BaMgS2 (Pnma)

The starting structure is a calculated one from the Open Quantum Materials Database.

Structure relaxed by HSE06 in our DFT code. Also run on that structure: r2SCAN+SOC (our DFT code). Relaxed separately: r2SCAN (our DFT code).

Computing times, on virtual CPUs of a shared Intel Xeon server
Method | k-points | One run
HSE06 (our DFT code) | 4×6×2 | 2.3 min on 4 CPUs
HSE06 (VASP) | 2×4×1 | not given
r2SCAN (our DFT code) | 4×6×2 | 1.7 min on 2 CPUs
r2SCAN+SOC (our DFT code) | 4×6×2 | 2.2 min on 4 CPUs
HISS+SOC (our DFT code) | 2×4×1 | 5.3 min on 4 CPUs
One run is the wall time to compute the 16-atom cell from scratch, at fixed geometry with those k-points, plus any analysis of its bands, orbitals and charges, which differs between methods. Semilocal runs correct the energies, forces and stresses of HSE06 (VASP) and HISS+SOC (our DFT code) for a coarse k-mesh, and a single run's time leaves them out.

The formation energy's elemental references include the S8 molecule.

The crystal is orthorhombic (Pnma). Its primitive cell in POSCAR format:
BaMgS2
1.0
7.2545 0 0
0 4.1278 0
0 0 14.0438
Mg S Ba
4 8 4
Direct
0.7886 0.25 0.3659
0.2114 0.75 0.6341
0.7114 0.75 0.8659
0.2886 0.25 0.1341
0.551 0.25 0.2405
0.449 0.75 0.7595
0.949 0.75 0.7405
0.051 0.25 0.2595
0.7596 0.25 0.9577
0.2404 0.75 0.0423
0.7404 0.75 0.4577
0.2596 0.25 0.5423
0.686 0.25 0.6309
0.314 0.75 0.3691
0.814 0.75 0.1309
0.186 0.25 0.8691

Ba has 7 S at 3.20 to 3.33 Å; Mg has 4 S at 2.42 to 2.46 Å.

At 0 K, PBEsol in our DFT code finds no imaginary vibration at the zone centre.

Band gap (eV): HSE06 gives 3.38, r2SCAN gives 2.82, r2SCAN+SOC gives 2.83
Formation energy (eV/atom): HSE06 gives −1.938, r2SCAN gives −2.057
Volume per atom (Å³): HSE06 gives 26.28, r2SCAN gives 26.40
Harmonic-mean electron mass (m_e): r2SCAN gives 0.504, r2SCAN+SOC gives 0.505
Harmonic-mean hole mass (m_e): r2SCAN gives 0.79, r2SCAN+SOC gives 0.79

In HSE06 the gap is direct; the valence edge is mainly S p; the conduction edge is mainly Ba d. The machine-learned potential PET-OMAD-S+D3(BJ) has no result, as it relaxes the crystal to another structure.